Relaxed structures: Si2CGe

In Si2CGe, every Si atom was replaced by Sn or Pb. Each began in the structure of Si2CGe, and the atoms and the lattice relaxed within its symmetry.

Pb2CGe (P-4m2), relaxed in PBE (VASP) (doubtful):
{"group": "P-4m2", "cell": {"a": 4.062, "c": 6.322}, "sites": [["C", "1c", 0.5, 0.5, 0.5], ["Ge", "1a", 0, 0, 0], ["Pb", "2g", 0, 0.5, 0.7047]]}
